Relaxed structures: Mo2As3

Biaxial strain was applied to Mo2As3 in the (001) plane. Positive strain is tensile. The atoms and the rest of the lattice relaxed, so that the only stress is the imposed one.

Mo2As3 (C2/m), -1.6% biaxial strain in the (001) plane, relaxed in r2SCAN:
{"group": "C2/m", "cell": {"a": 13.194, "b": 3.221, "c": 9.646, "beta": 123.9}, "sites": [["As", "4i", 0.0855, 0, 0.8154], ["As", "4i", 0.1035, 0.5, 0.1295], ["As", "4i", 0.1265, 0.5, 0.5481], ["Mo", "4i", 0.1489, 0, 0.3659], ["Mo", "4i", 0.2484, 0.5, 0.8729]]}

Mo2As3 (C2/m), -1.6% biaxial strain in the (001) plane, relaxed in PBEsol:
{"group": "C2/m", "cell": {"a": 13.09, "b": 3.16, "c": 9.571, "beta": 123.59}, "sites": [["As", "4i", 0.0826, 0, 0.8136], ["As", "4i", 0.1035, 0.5, 0.1291], ["As", "4i", 0.1238, 0.5, 0.5493], ["Mo", "4i", 0.1495, 0, 0.366], ["Mo", "4i", 0.2476, 0.5, 0.873]]}

Mo2As3 (C2/m), -0.8% biaxial strain in the (001) plane, relaxed in r2SCAN:
{"group": "C2/m", "cell": {"a": 13.301, "b": 3.248, "c": 9.656, "beta": 124.31}, "sites": [["As", "4i", 0.0862, 0, 0.8152], ["As", "4i", 0.1041, 0.5, 0.1293], ["As", "4i", 0.1277, 0.5, 0.5475], ["Mo", "4i", 0.1491, 0, 0.3658], ["Mo", "4i", 0.2483, 0.5, 0.8725]]}

Mo2As3 (C2/m), -0.8% biaxial strain in the (001) plane, relaxed in PBEsol:
{"group": "C2/m", "cell": {"a": 13.196, "b": 3.185, "c": 9.579, "beta": 124.01}, "sites": [["As", "4i", 0.0831, 0, 0.8134], ["As", "4i", 0.1041, 0.5, 0.1289], ["As", "4i", 0.1248, 0.5, 0.5484], ["Mo", "4i", 0.1497, 0, 0.3658], ["Mo", "4i", 0.2475, 0.5, 0.8725]]}

Mo2As3 (C2/m), +0.8% biaxial strain in the (001) plane, relaxed in r2SCAN:
{"group": "C2/m", "cell": {"a": 13.516, "b": 3.3, "c": 9.675, "beta": 125.14}, "sites": [["As", "4i", 0.0874, 0, 0.8147], ["As", "4i", 0.1052, 0.5, 0.1289], ["As", "4i", 0.1301, 0.5, 0.5459], ["Mo", "4i", 0.1496, 0, 0.3656], ["Mo", "4i", 0.2481, 0.5, 0.8715]]}

Mo2As3 (C2/m), +0.8% biaxial strain in the (001) plane, relaxed in PBEsol:
{"group": "C2/m", "cell": {"a": 13.409, "b": 3.237, "c": 9.596, "beta": 124.84}, "sites": [["As", "4i", 0.0842, 0, 0.8129], ["As", "4i", 0.1054, 0.5, 0.1284], ["As", "4i", 0.127, 0.5, 0.5466], ["Mo", "4i", 0.1501, 0, 0.3653], ["Mo", "4i", 0.2472, 0.5, 0.8717]]}

Mo2As3 (C2/m), +1.6% biaxial strain in the (001) plane, relaxed in r2SCAN:
{"group": "C2/m", "cell": {"a": 13.623, "b": 3.326, "c": 9.686, "beta": 125.56}, "sites": [["As", "4i", 0.0879, 0, 0.8143], ["As", "4i", 0.1057, 0.5, 0.1287], ["As", "4i", 0.1312, 0.5, 0.5451], ["Mo", "4i", 0.1498, 0, 0.3656], ["Mo", "4i", 0.2479, 0.5, 0.8711]]}

Mo2As3 (C2/m), +1.6% biaxial strain in the (001) plane, relaxed in PBEsol:
{"group": "C2/m", "cell": {"a": 13.516, "b": 3.262, "c": 9.606, "beta": 125.26}, "sites": [["As", "4i", 0.0847, 0, 0.8126], ["As", "4i", 0.106, 0.5, 0.1282], ["As", "4i", 0.1281, 0.5, 0.5457], ["Mo", "4i", 0.1503, 0, 0.365], ["Mo", "4i", 0.247, 0.5, 0.8712]]}

Mo2As3 (C2/m), +1.6% biaxial strain in the (001) plane, other dimensions held, relaxed in r2SCAN:
{"group": "C2/m", "cell": {"a": 13.623, "b": 3.326, "c": 9.715, "beta": 125.14}, "sites": [["As", "4i", 0.0885, 0, 0.8153], ["As", "4i", 0.1054, 0.5, 0.1289], ["As", "4i", 0.1328, 0.5, 0.5466], ["Mo", "4i", 0.1492, 0, 0.3649], ["Mo", "4i", 0.2482, 0.5, 0.8716]]}

Mo2As3 (C2/m), +1.6% biaxial strain in the (001) plane, other dimensions held, relaxed in PBEsol:
{"group": "C2/m", "cell": {"a": 13.516, "b": 3.262, "c": 9.637, "beta": 124.86}, "sites": [["As", "4i", 0.0852, 0, 0.8135], ["As", "4i", 0.1057, 0.5, 0.1284], ["As", "4i", 0.1295, 0.5, 0.5471], ["Mo", "4i", 0.1498, 0, 0.3647], ["Mo", "4i", 0.2473, 0.5, 0.8716]]}
